Relaxed structures: Sb2Te3

Biaxial strain was applied to Sb2Te3 in the (0001) plane. Positive strain is tensile. The atoms and the rest of the lattice relaxed, so that the only stress is the imposed one.

Sb2Te3 (R-3m), relaxed in PBE+D3(BJ) (VASP):
{"group": "R-3m", "cell": {"a": 4.274, "c": 29.817}, "sites": [["Sb", "6c", 0, 0, 0.399], ["Te", "3a", 0, 0, 0], ["Te", "6c", 0, 0, 0.2101]]}

Sb2Te3 (R-3m), relaxed in LDA (CP2K):
{"group": "R-3m", "cell": {"a": 4.278, "c": 29.684}, "sites": [["Sb", "6c", 0, 0, 0.399], ["Te", "3a", 0, 0, 0], ["Te", "6c", 0, 0, 0.2105]]}

Sb2Te3 (R-3m), -3% biaxial strain in the (0001) plane, relaxed in PBE+D3(BJ) (VASP):
{"group": "R-3m", "cell": {"a": 4.146, "c": 30.778}, "sites": [["Sb", "6c", 0, 0, 0.3988], ["Te", "3a", 0, 0, 0], ["Te", "6c", 0, 0, 0.2102]]}

Sb2Te3 (R-3m), -3% biaxial strain in the (0001) plane, relaxed in r2SCAN+rVV10 (VASP):
{"group": "R-3m", "cell": {"a": 4.161, "c": 32.057}, "sites": [["Sb", "6c", 0, 0, 0.3967], ["Te", "3a", 0, 0, 0], ["Te", "6c", 0, 0, 0.2153]]}

Sb2Te3 (R-3m), -3% biaxial strain in the (0001) plane, relaxed in LDA (CP2K):
{"group": "R-3m", "cell": {"a": 4.149, "c": 30.69}, "sites": [["Sb", "6c", 0, 0, 0.3985], ["Te", "3a", 0, 0, 0], ["Te", "6c", 0, 0, 0.2111]]}

Sb2Te3 (R-3m), -1.5% biaxial strain in the (0001) plane, relaxed in PBE+D3(BJ) (VASP):
{"group": "R-3m", "cell": {"a": 4.21, "c": 30.299}, "sites": [["Sb", "6c", 0, 0, 0.3988], ["Te", "3a", 0, 0, 0], ["Te", "6c", 0, 0, 0.2103]]}

Sb2Te3 (R-3m), -1.5% biaxial strain in the (0001) plane, relaxed in r2SCAN+rVV10 (VASP):
{"group": "R-3m", "cell": {"a": 4.225, "c": 31.551}, "sites": [["Sb", "6c", 0, 0, 0.3968], ["Te", "3a", 0, 0, 0], ["Te", "6c", 0, 0, 0.2151]]}

Sb2Te3 (R-3m), -1.5% biaxial strain in the (0001) plane, relaxed in LDA (CP2K):
{"group": "R-3m", "cell": {"a": 4.213, "c": 30.181}, "sites": [["Sb", "6c", 0, 0, 0.3987], ["Te", "3a", 0, 0, 0], ["Te", "6c", 0, 0, 0.2108]]}

Sb2Te3 (R-3m), +1.5% biaxial strain in the (0001) plane, relaxed in PBE+D3(BJ) (VASP):
{"group": "R-3m", "cell": {"a": 4.338, "c": 29.341}, "sites": [["Sb", "6c", 0, 0, 0.3992], ["Te", "3a", 0, 0, 0], ["Te", "6c", 0, 0, 0.2099]]}

Sb2Te3 (R-3m), +1.5% biaxial strain in the (0001) plane, relaxed in r2SCAN+rVV10 (VASP):
{"group": "R-3m", "cell": {"a": 4.354, "c": 30.474}, "sites": [["Sb", "6c", 0, 0, 0.3974], ["Te", "3a", 0, 0, 0], ["Te", "6c", 0, 0, 0.2143]]}

Sb2Te3 (R-3m), +1.5% biaxial strain in the (0001) plane, relaxed in LDA (CP2K):
{"group": "R-3m", "cell": {"a": 4.342, "c": 29.202}, "sites": [["Sb", "6c", 0, 0, 0.3992], ["Te", "3a", 0, 0, 0], ["Te", "6c", 0, 0, 0.2102]]}

Sb2Te3 (R-3m), +3% biaxial strain in the (0001) plane, relaxed in PBE+D3(BJ) (VASP):
{"group": "R-3m", "cell": {"a": 4.402, "c": 28.864}, "sites": [["Sb", "6c", 0, 0, 0.3994], ["Te", "3a", 0, 0, 0], ["Te", "6c", 0, 0, 0.2098]]}

Sb2Te3 (R-3m), +3% biaxial strain in the (0001) plane, relaxed in r2SCAN+rVV10 (VASP):
{"group": "R-3m", "cell": {"a": 4.418, "c": 29.914}, "sites": [["Sb", "6c", 0, 0, 0.3977], ["Te", "3a", 0, 0, 0], ["Te", "6c", 0, 0, 0.2138]]}

Sb2Te3 (R-3m), +3% biaxial strain in the (0001) plane, relaxed in LDA (CP2K):
{"group": "R-3m", "cell": {"a": 4.406, "c": 28.728}, "sites": [["Sb", "6c", 0, 0, 0.3994], ["Te", "3a", 0, 0, 0], ["Te", "6c", 0, 0, 0.21]]}

Sb2Te3 (R-3m), +3% biaxial strain in the (0001) plane, other dimensions held, relaxed in PBE+D3(BJ) (VASP):
{"group": "R-3m", "cell": {"a": 4.402, "c": 29.818}, "sites": [["Sb", "6c", 0, 0, 0.3983], ["Te", "3a", 0, 0, 0], ["Te", "6c", 0, 0, 0.2121]]}

Sb2Te3 (R-3m), +3% biaxial strain in the (0001) plane, other dimensions held, relaxed in r2SCAN+rVV10 (VASP):
{"group": "R-3m", "cell": {"a": 4.418, "c": 31.02}, "sites": [["Sb", "6c", 0, 0, 0.3961], ["Te", "3a", 0, 0, 0], ["Te", "6c", 0, 0, 0.2171]]}

Sb2Te3 (R-3m), +3% biaxial strain in the (0001) plane, other dimensions held, relaxed in LDA (CP2K):
{"group": "R-3m", "cell": {"a": 4.406, "c": 29.683}, "sites": [["Sb", "6c", 0, 0, 0.3984], ["Te", "3a", 0, 0, 0], ["Te", "6c", 0, 0, 0.2124]]}
